Computed properties of V3NiGe2Si2 (Pmm2)

This crystal was derived from Ti3NiGe2Si2 (Pmm2; itself made from TiSi by substitution) by replacing Ti by V.

r2SCAN: meta-GGA DFT (VASP), gave the structure
PBEsol: plane-wave DFT (GPAW), relaxed for itself
MACE-MPA-0: machine-learned potential, relaxed for itself

Computing times, on virtual CPUs of a shared Intel Xeon server
Method | k-points | One run
r2SCAN (VASP) | 10×6×8 | not given
r2SCAN (GPAW) | 10×6×8 | 3.3 min on 8 CPUs
PBEsol (GPAW) | 10×6×8 | 2.6 min on 8 CPUs
MACE-MPA-0 | n/a | under 1 s on 1 CPU
One run is the wall time to compute the 8-atom cell from scratch, at fixed geometry with those k-points, plus any analysis of its bands, orbitals and charges, which differs between methods.

The cell's proportions changed by 50% as it relaxed. The properties listed below are for a state with no moment on Ni. The density of states is a broadened average over interpolated bands, and can be 20% or more from the value at the Fermi level itself.

Property | Method and value
Formation energy (eV/atom) | r2SCAN gives −0.201, PBEsol gives −0.300, MACE-MPA-0 gives −0.212
Volume per atom (Å³) | r2SCAN gives 13.32, PBEsol gives 13.20, MACE-MPA-0 gives 13.53
Bulk modulus (GPa) | MACE-MPA-0 gives 137
Density of states at E_F (states/eV per atom) | r2SCAN gives 0.57, PBEsol gives 0.70

It has no band gap in r2SCAN, and the states at the Fermi level are mainly V d.

At 0 K, MACE-MPA-0 finds it unstable, with imaginary vibration in a supercell of 64 atoms (down to 35i cm⁻¹).

The crystal is orthorhombic (Pmm2). Its primitive cell in POSCAR format:
V3NiGe2Si2
1.0
2.7462 0 0
0 7.5937 0
0 0 5.1096
Si V Ni Ge
2 3 1 2
Direct
0.5 0.2408 0.1268
0.5 0.7592 0.1268
0 0.5 0.9668
0.5 0.5 0.4522
0.5 0 0.4527
0 0 0.9829
0 0.7556 0.6489
0 0.2444 0.6489